Relaxed structures: Pd2AsTe

Films of Pd2AsTe were cut with (001), (010) or (100) faces. Each has the bulk's composition, and bare surfaces. Indices refer to the conventional cell of the ordered crystal (P21/c). The in-plane lattice was held at the bulk's, and all atoms relaxed.

Pd2AsTe (P21/c), relaxed in r2SCAN+D3(BJ):
{"group": "P2_1/c", "cell": {"a": 8.196, "b": 6.495, "c": 5.837, "beta": 97.01}, "sites": [["As", "4e", 0.1047, 0.0767, 0.3224], ["Pd", "4e", 0.1096, 0.7007, 0.509], ["Pd", "4e", 0.318, 0.2165, 0.0696], ["Te", "4e", 0.3686, 0.5819, 0.2715]]}

The (001) surface of Pd2AsTe (P21/c), 8.6 Å film, relaxed in r2SCAN:
24
Lattice="8.2518 0 0 0 6.544 0 0 0 21.4051" pbc="T T F"
Te 2.529 3.882 6.455
As 0.549 0.452 6.884
Pd 4.508 5.286 7.627
Pd 7.2 1.938 7.981
Pd 0.51 4.707 8.021
Pd 2.249 1.827 8.124
Te 4.77 2.895 8.635
As 6.743 6.139 8.648
Te 2.48 6.077 9.419
As 0.262 2.906 9.806
Pd 4.898 4.955 10.369
Pd 6.725 1.174 10.697
Pd 0.072 5.37 10.708
Pd 1.898 1.589 11.036
As 6.534 3.638 11.599
Te 4.317 0.467 11.986
As 0.053 0.405 12.757
Te 2.026 3.649 12.771
Pd 4.547 4.717 13.281
Pd 6.286 1.837 13.384
Pd 7.848 4.606 13.424
Pd 2.289 1.258 13.778
As 6.248 6.092 14.521
Te 4.267 2.662 14.95

The (001) surface of Pd2AsTe (P21/c), 8.6 Å film, relaxed in PBEsol:
24
Lattice="8.2163 0 0 0 6.444 0 0 0 21.4051" pbc="T T F"
Te 2.567 3.836 6.482
As 0.601 0.446 6.921
Pd 4.574 5.134 7.637
Pd 7.172 1.886 7.997
Pd 0.549 4.575 8.05
Pd 2.194 1.889 8.213
As 6.748 5.987 8.665
Te 4.776 2.783 8.778
Te 2.514 5.974 9.361
As 0.269 2.839 9.818
Pd 4.936 4.983 10.346
Pd 6.634 1.135 10.683
Pd 0.134 5.309 10.722
Pd 1.831 1.461 11.059
As 6.498 3.605 11.587
Te 4.253 0.47 12.044
Te 1.992 3.661 12.627
As 0.019 0.457 12.74
Pd 4.573 4.555 13.192
Pd 6.219 1.869 13.356
Pd 7.811 4.558 13.408
Pd 2.194 1.31 13.769
As 6.166 5.998 14.484
Te 4.2 2.608 14.923

The (010) surface of Pd2AsTe (P21/c), 9.7 Å film, relaxed in r2SCAN:
24
Lattice="5.8892 0.0016 0 -1.0386 8.1862 0 0 0 21.6956" pbc="T T F"
Te 1.292 2.759 6.464
As 0.788 7.134 6.669
Pd 2.895 0.967 7.65
Pd 0.104 0.557 7.732
Pd 2.026 5.079 7.73
Pd 4.953 5.839 7.764
Te 4.03 3.244 8.461
As 3.078 7.249 8.51
As 1.344 1.086 9.849
Te 0.563 5.301 9.905
Pd 4.6 7.453 10.554
Pd 2.658 2.962 10.794
Pd -0.286 2.961 10.902
Pd 1.656 7.452 11.141
As 4.288 1.087 11.846
Te 3.508 5.302 11.791
Te 1.085 3.243 13.235
As 0.134 7.248 13.186
Pd 2.009 5.838 13.932
Pd 3.049 0.557 13.964
Pd -0.05 0.967 14.046
Pd 4.971 5.08 13.966
As 3.733 7.134 15.027
Te 4.237 2.76 15.232

The (010) surface of Pd2AsTe (P21/c), 9.7 Å film, relaxed in PBEsol:
24
Lattice="5.7833 0.0002 0 -1.0218 8.1525 0 0 0 21.6956" pbc="T T F"
Te 1.209 2.741 6.531
As 0.752 7.118 6.726
Pd 2.837 0.991 7.672
Pd 1.98 5.047 7.724
Pd 0.047 0.568 7.798
Pd 4.841 5.831 7.865
Te 4.015 3.233 8.454
As 2.951 7.217 8.601
As 1.345 1.081 9.859
Te 0.624 5.237 9.937
Pd 4.581 7.398 10.556
Pd 2.628 2.955 10.777
Pd -0.263 2.955 10.919
Pd 1.69 7.398 11.14
As 4.237 1.081 11.837
Te 3.515 5.237 11.759
As 0.059 7.217 13.095
Te 1.123 3.233 13.242
Pd 1.949 5.831 13.831
Pd 2.939 0.568 13.897
Pd -0.055 0.991 14.024
Pd 4.872 5.047 13.972
As 3.644 7.118 14.97
Te 4.101 2.742 15.165

The (100) surface of Pd2AsTe (P21/c), 8.1 Å film, relaxed in r2SCAN:
16
Lattice="6.544 0 0 0 5.8892 0 0 0 19.0148" pbc="T T F"
Te 0.336 0.767 6.432
Te 2.936 3.711 6.432
Pd 4.622 1.896 7.289
Pd 5.194 4.841 7.289
Pd 1.918 2.073 8.418
Pd 1.354 5.017 8.418
As 3.705 0.193 8.797
As 6.111 3.138 8.797
As 0.433 0.67 10.218
As 2.839 3.614 10.218
Pd 4.626 1.735 10.596
Pd 5.19 4.68 10.596
Pd 1.922 1.911 11.726
Pd 1.35 4.856 11.726
Te 3.608 0.096 12.583
Te 6.208 3.041 12.583

The (100) surface of Pd2AsTe (P21/c), 8.1 Å film, relaxed in PBEsol:
16
Lattice="6.444 0 0 0 5.7833 0 0 0 19.0148" pbc="T T F"
Te 0.366 0.773 6.437
Te 2.856 3.664 6.437
Pd 4.541 1.854 7.254
Pd 5.125 4.746 7.254
Pd 1.919 2.016 8.428
Pd 1.303 4.908 8.428
As 3.651 0.156 8.792
As 6.015 3.047 8.792
As 0.429 0.692 10.223
As 2.793 3.583 10.223
Pd 4.525 1.723 10.587
Pd 5.141 4.615 10.587
Pd 1.903 1.885 11.761
Pd 1.319 4.776 11.761
Te 3.588 0.075 12.577
Te 6.078 2.966 12.577

The (100) surface of Pd2AsTe (P21/c), 8.1 Å film, relaxed in r2SCAN+D3(BJ):
16
Lattice="6.4996 0 0 0 5.8351 0 0 0 19.0148" pbc="T T F"
Te 0.351 0.761 6.417
Te 2.899 3.679 6.417
Pd 4.59 1.873 7.268
Pd 5.16 4.79 7.268
Pd 1.915 2.047 8.423
Pd 1.335 4.964 8.423
As 3.685 0.179 8.794
As 6.064 3.096 8.794
As 0.436 0.676 10.221
As 2.814 3.594 10.221
Pd 4.585 1.726 10.591
Pd 5.165 4.644 10.591
Pd 1.91 1.9 11.747
Pd 1.34 4.817 11.747
Te 3.6 0.093 12.597
Te 6.149 3.011 12.597
